Computed properties of Zn2GeVP4 (I-4)

This crystal was built from Zn2GeSiP4 (I-4) by replacing Si by V.

Method
Structure relaxed by r2SCAN in the program VASP. Relaxed separately: PBEsol (GPAW) and the machine-learned potential SevenNet-0.

Computing times, on virtual CPUs of a shared AMD EPYC server
Method | k-points | One run
r2SCAN (VASP) | 10×10×10 | not given
r2SCAN (GPAW) | 10×10×10 | 30 min on 8 CPUs
PBEsol (GPAW) | 10×10×10 | 8.4 min on 8 CPUs
SevenNet-0 | n/a | under 1 s on 1 CPU
PBEsol+DMFT (w2dynamics) | 8×8×8 | not given
One run is the wall time to compute the 8-atom cell from scratch, at fixed geometry with those k-points, plus any analysis of its bands, orbitals and charges, which differs between methods. DMFT's k-points and times are for primitive cells, which can have fewer atoms, and one run covers its bands and all the iterations of its loop.

r2SCAN tends to overstate a metal's moments. The formation energy's elemental references include orthorhombic P. The density of states is a broadened average over interpolated bands, and can be 20% or more from the value at the Fermi level itself. The spins were started parallel, and another order may lie lower.

Properties
Property | r2SCAN | PBEsol | SevenNet-0
Formation energy (eV/atom) | −0.250 | −0.123 | −0.190
Spin moment per atom (μB) | 0.13 | 0.12 | n/a
Volume per atom (Å³) | 19.96 | 19.67 | 20.51
Bulk modulus (GPa) | n/a | n/a | 65
Density of states at E_F (states/eV per atom) | 0.16 | 0.30 | n/a

It has no band gap in r2SCAN, and the states at the Fermi level are mainly V d. Dynamical mean-field theory (PBEsol+DMFT in w2dynamics; U = 4.9 eV and J = 0.64 eV on V d; a static U of 2 eV on P p) describes the paramagnet at 600 K. Such results depend on U and J, and some true Mott insulators stay metals. The paramagnet is a metal whose quasiparticles are damped, so its mass enhancement is rough. It has a mass enhancement of 2.2 and unscreened d moments of up to 1.0 μB.

Stability
At 0 K, SevenNet-0 finds no imaginary vibration in a supercell of 64 atoms.

Structure
The crystal is tetragonal (I-4). Its primitive cell in extended XYZ format, in Å:
8
Lattice="-2.7038 2.7038 5.4592 2.7038 -2.7038 5.4592 2.7038 2.7038 -5.4592" pbc="T T T"
V 0 2.704 2.73
P 1.364 -1.299 6.823
P 1.405 1.34 -1.363
P 1.34 4.003 1.363
P 1.299 1.364 4.096
Zn 0 0 0
Zn 2.704 0 2.73
Ge 0 0 5.459